Relaxed structures: TiRuNiAl

In TiRuNiAl, every Ti atom was replaced by Nb, Mo or Ta. Each began in the structure of TiRuNiAl, and the atoms and the lattice relaxed within its symmetry.

TiRuNiAl (F-43m), relaxed in rMS-RPBEl (VASP):
{"group": "F-43m", "cell": {"a": 5.98}, "sites": [["Al", "4b", 0, 0, 0.5], ["Ni", "4c", 0.25, 0.25, 0.25], ["Ru", "4d", 0.25, 0.25, 0.75], ["Ti", "4a", 0, 0, 0]]}

TiRuNiAl (F-43m), relaxed in HISS (our DFT code):
{"group": "F-43m", "cell": {"a": 5.92}, "sites": [["Al", "4b", 0, 0, 0.5], ["Ni", "4c", 0.25, 0.25, 0.25], ["Ru", "4d", 0.25, 0.25, 0.75], ["Ti", "4a", 0, 0, 0]]}

NbRuNiAl (F-43m), relaxed in r2SCAN+rVV10 (VASP):
{"group": "F-43m", "cell": {"a": 6.084}, "sites": [["Al", "4b", 0, 0, 0.5], ["Nb", "4a", 0, 0, 0], ["Ni", "4c", 0.25, 0.25, 0.25], ["Ru", "4d", 0.25, 0.25, 0.75]]}

NbRuNiAl (F-43m), relaxed in rMS-RPBEl (VASP):
{"group": "F-43m", "cell": {"a": 6.084}, "sites": [["Al", "4b", 0, 0, 0.5], ["Nb", "4a", 0, 0, 0], ["Ni", "4c", 0.25, 0.25, 0.25], ["Ru", "4d", 0.25, 0.25, 0.75]]}

NbRuNiAl (F-43m), relaxed in HISS (our DFT code):
{"group": "F-43m", "cell": {"a": 6.04}, "sites": [["Al", "4b", 0, 0, 0.5], ["Nb", "4a", 0, 0, 0], ["Ni", "4c", 0.25, 0.25, 0.25], ["Ru", "4d", 0.25, 0.25, 0.75]]}

MoRuNiAl (F-43m), spin-polarized, unstable to distortion according to a learned potential, relaxed in PBEsol (our DFT code):
{"group": "F-43m", "cell": {"a": 5.976}, "sites": [["Al", "4b", 0, 0, 0.5], ["Mo", "4a", 0, 0, 0], ["Ni", "4c", 0.25, 0.25, 0.25], ["Ru", "4d", 0.25, 0.25, 0.75]]}

MoRuNiAl (F-43m), spin-polarized, unstable to distortion according to a learned potential, relaxed in r2SCAN+rVV10 (VASP):
{"group": "F-43m", "cell": {"a": 5.993}, "sites": [["Al", "4b", 0, 0, 0.5], ["Mo", "4a", 0, 0, 0], ["Ni", "4c", 0.25, 0.25, 0.25], ["Ru", "4d", 0.25, 0.25, 0.75]]}

MoRuNiAl (F-43m), spin-polarized, unstable to distortion according to a learned potential, relaxed in rMS-RPBEl (VASP):
{"group": "F-43m", "cell": {"a": 6.007}, "sites": [["Al", "4b", 0, 0, 0.5], ["Mo", "4a", 0, 0, 0], ["Ni", "4c", 0.25, 0.25, 0.25], ["Ru", "4d", 0.25, 0.25, 0.75]]}

MoRuNiAl (F-43m), spin-polarized, unstable to distortion according to a learned potential, relaxed in HSE06 (our DFT code) (doubtful):
{"group": "F-43m", "cell": {"a": 6.019}, "sites": [["Al", "4b", 0, 0, 0.5], ["Mo", "4a", 0, 0, 0], ["Ni", "4c", 0.25, 0.25, 0.25], ["Ru", "4d", 0.25, 0.25, 0.75]]}

MoRuNiAl (F-43m), spin-polarized, unstable to distortion according to a learned potential, relaxed in HISS (our DFT code) (doubtful):
{"group": "F-43m", "cell": {"a": 6.002}, "sites": [["Al", "4b", 0, 0, 0.5], ["Mo", "4a", 0, 0, 0], ["Ni", "4c", 0.25, 0.25, 0.25], ["Ru", "4d", 0.25, 0.25, 0.75]]}

TaRuNiAl (F-43m), relaxed in PBEsol (our DFT code):
{"group": "F-43m", "cell": {"a": 6.052}, "sites": [["Al", "4b", 0, 0, 0.5], ["Ni", "4c", 0.25, 0.25, 0.25], ["Ru", "4d", 0.25, 0.25, 0.75], ["Ta", "4a", 0, 0, 0]]}

TaRuNiAl (F-43m), relaxed in LDA (VASP):
{"group": "F-43m", "cell": {"a": 6.016}, "sites": [["Al", "4b", 0, 0, 0.5], ["Ni", "4c", 0.25, 0.25, 0.25], ["Ru", "4d", 0.25, 0.25, 0.75], ["Ta", "4a", 0, 0, 0]]}

TaRuNiAl (F-43m), relaxed in r2SCAN+rVV10 (VASP):
{"group": "F-43m", "cell": {"a": 6.066}, "sites": [["Al", "4b", 0, 0, 0.5], ["Ni", "4c", 0.25, 0.25, 0.25], ["Ru", "4d", 0.25, 0.25, 0.75], ["Ta", "4a", 0, 0, 0]]}

TaRuNiAl (F-43m), relaxed in rMS-RPBEl (VASP):
{"group": "F-43m", "cell": {"a": 6.078}, "sites": [["Al", "4b", 0, 0, 0.5], ["Ni", "4c", 0.25, 0.25, 0.25], ["Ru", "4d", 0.25, 0.25, 0.75], ["Ta", "4a", 0, 0, 0]]}

TaRuNiAl (F-43m), relaxed in HSE06 (our DFT code):
{"group": "F-43m", "cell": {"a": 6.06}, "sites": [["Al", "4b", 0, 0, 0.5], ["Ni", "4c", 0.25, 0.25, 0.25], ["Ru", "4d", 0.25, 0.25, 0.75], ["Ta", "4a", 0, 0, 0]]}

TaRuNiAl (F-43m), relaxed in HISS (our DFT code):
{"group": "F-43m", "cell": {"a": 6.039}, "sites": [["Al", "4b", 0, 0, 0.5], ["Ni", "4c", 0.25, 0.25, 0.25], ["Ru", "4d", 0.25, 0.25, 0.75], ["Ta", "4a", 0, 0, 0]]}

MoRuNiAl (F-43m), held on the lattice of TiRuNiAl, spin-polarized, relaxed in r2SCAN (our DFT code):
{"group": "F-43m", "cell": {"a": 5.959}, "sites": [["Al", "4b", 0, 0, 0.5], ["Mo", "4a", 0, 0, 0], ["Ni", "4c", 0.25, 0.25, 0.25], ["Ru", "4d", 0.25, 0.25, 0.75]]}

MoRuNiAl (F-43m), held on the lattice of TiRuNiAl, spin-polarized, relaxed in PBEsol (our DFT code):
{"group": "F-43m", "cell": {"a": 5.936}, "sites": [["Al", "4b", 0, 0, 0.5], ["Mo", "4a", 0, 0, 0], ["Ni", "4c", 0.25, 0.25, 0.25], ["Ru", "4d", 0.25, 0.25, 0.75]]}

MoRuNiAl (F-43m), held on the lattice of TiRuNiAl, spin-polarized, relaxed in r2SCAN+rVV10 (VASP):
{"group": "F-43m", "cell": {"a": 5.952}, "sites": [["Al", "4b", 0, 0, 0.5], ["Mo", "4a", 0, 0, 0], ["Ni", "4c", 0.25, 0.25, 0.25], ["Ru", "4d", 0.25, 0.25, 0.75]]}

MoRuNiAl (F-43m), held on the lattice of TiRuNiAl, spin-polarized, relaxed in rMS-RPBEl (VASP):
{"group": "F-43m", "cell": {"a": 5.98}, "sites": [["Al", "4b", 0, 0, 0.5], ["Mo", "4a", 0, 0, 0], ["Ni", "4c", 0.25, 0.25, 0.25], ["Ru", "4d", 0.25, 0.25, 0.75]]}

MoRuNiAl (F-43m), held on the lattice of TiRuNiAl, spin-polarized, relaxed in HSE06 (our DFT code) (doubtful):
{"group": "F-43m", "cell": {"a": 5.943}, "sites": [["Al", "4b", 0, 0, 0.5], ["Mo", "4a", 0, 0, 0], ["Ni", "4c", 0.25, 0.25, 0.25], ["Ru", "4d", 0.25, 0.25, 0.75]]}

MoRuNiAl (F-43m), held on the lattice of TiRuNiAl, spin-polarized, relaxed in HISS (our DFT code) (doubtful):
{"group": "F-43m", "cell": {"a": 5.92}, "sites": [["Al", "4b", 0, 0, 0.5], ["Mo", "4a", 0, 0, 0], ["Ni", "4c", 0.25, 0.25, 0.25], ["Ru", "4d", 0.25, 0.25, 0.75]]}
